Relaxed structures: NbN

One point defect at a time was put into NbN: N vacancy; Nb vacancy; N interstitial. The perfect cell has 54 atoms. Its lattice was held, and the atoms relaxed.

A neutral N vacancy in NbN (P-6m2), 54-atom cell, relaxed in PBE:
{"group": "P-6m2", "cell": {"a": 8.884, "c": 8.647}, "sites": [["N", "1a", 0, 0, 0], ["N", "1c", "1/3", "2/3", 0], ["N", "2g", 0, 0, 0.3334], ["N", "2h", "1/3", "2/3", 0.3334], ["N", "2i", "2/3", "1/3", 0.3339], ["N", "6l", 0.3346, 0.0011, 0], ["N", "12o", 0.0004, 0.3336, 0.3333], ["Nb", "3k", 0.2217, 0.1109, 0.5], ["Nb", "3k", 0.2222, 0.4445, 0.5], ["Nb", "3k", 0.5557, 0.1114, 0.5], ["Nb", "6n", 0.222, 0.444, 0.1664], ["Nb", "6n", 0.223, 0.1115, 0.1665], ["Nb", "6n", 0.5552, 0.1104, 0.1686]]}

A neutral Nb vacancy in NbN (P-6m2), 54-atom cell, relaxed in PBE:
{"group": "P-6m2", "cell": {"a": 8.884, "c": 8.647}, "sites": [["N", "3k", 0.1111, 0.2222, 0.5], ["N", "3k", 0.1138, 0.5569, 0.5], ["N", "3k", 0.4449, 0.2225, 0.5], ["N", "6n", 0.0975, 0.5487, 0.1727], ["N", "6n", 0.1118, 0.2236, 0.1654], ["N", "6n", 0.4424, 0.2212, 0.1642], ["Nb", "1a", 0, 0, 0], ["Nb", "1e", "2/3", "1/3", 0], ["Nb", "2g", 0, 0, 0.3333], ["Nb", "2h", "1/3", "2/3", 0.3207], ["Nb", "2i", "2/3", "1/3", 0.3331], ["Nb", "6l", 0.0023, 0.3387, 0], ["Nb", "12o", 0.3347, 0.0009, 0.3333]]}

A neutral N interstitial in NbN (P-6m2), 54-atom cell, relaxed in PBE:
{"group": "P-6m2", "cell": {"a": 8.884, "c": 8.647}, "sites": [["N", "1b", 0, 0, 0.5], ["N", "1d", "1/3", "2/3", 0.5], ["N", "2g", 0, 0, 0.1677], ["N", "2h", "1/3", "2/3", 0.1663], ["N", "2i", "2/3", "1/3", 0.1566], ["N", "2i", "2/3", "1/3", 0.4253], ["N", "6m", 0.336, 0.001, 0.5], ["N", "12o", 0.0022, 0.3328, 0.1645], ["Nb", "3j", 0.2211, 0.1106, 0], ["Nb", "3j", 0.2222, 0.4444, 0], ["Nb", "3j", 0.5553, 0.1105, 0], ["Nb", "6n", 0.222, 0.4441, 0.3339], ["Nb", "6n", 0.2222, 0.1111, 0.3334], ["Nb", "6n", 0.551, 0.1021, 0.3223]]}
